Monoclinic MnFe2Co from first principles

The starting structure is that of Fe (Im-3m), with 1/4 of the Fe replaced by Mn and 1/4 of the Fe replaced by Co in one ordered arrangement.

The geometry is from PBE (VASP, 500 eV cutoff) under symmetry constraints. Single-point runs followed with all-electron LDA (VWN) (FLEUR). Values from the machine-learned potential SevenNet-0 follow a separate relaxation.

Computing times, on virtual CPUs of a shared server
Method | k-points | One run
PBE (VASP) | 11×11×7 | not given
LDA (VWN) (FLEUR) | 11×11×7 | 25 min on 8 CPUs
SevenNet-0 | n/a | under 1 s on 1 CPU
One run is the wall time to compute the 8-atom cell from scratch, at fixed geometry with those k-points, plus any analysis of its bands, orbitals and charges, which differs between methods.

The density of states is a broadened average over interpolated bands, and can be 20% or more from the value at the Fermi level itself. The formation energy's elemental references include antiferromagnetic fcc Mn. The spins were started parallel, and another order may lie lower. The k-mesh alone can make changes of about 3% in the density of states, so its trend here is hardly resolved.

Formation energy (eV/atom): PBE gives 0.046, SevenNet-0 gives −0.024
Spin moment per atom (μB): PBE gives 2.06, LDA (VWN) gives 1.97
Volume per atom (Å³): PBE gives 11.41, SevenNet-0 gives 11.01
Density of states at E_F (states/eV per atom): PBE gives 1.02, LDA (VWN) gives 1.21

It has no band gap in PBE, and the states at the Fermi level are mainly Mn d and Fe d.

At 0 K, SevenNet-0 finds it unstable, with imaginary vibration at the zone centre (down to 75i cm⁻¹). In PBE it is unstable against its elements.

The crystal is monoclinic (C2/m). Its primitive cell in extended XYZ format, in Å:
8
Lattice="4.2623 -2.0053 -0.0001 4.2623 2.0053 -0.0001 -1.8782 0 5.3386" pbc="T T T"
Mn 0.483 0 4.687
Mn 6.163 0 0.652
Fe 0 0 0
Fe -0.939 0 2.669
Fe 5.215 0 3.33
Fe 1.431 0 2.008
Co 2.85 0 4.003
Co 3.796 0 1.336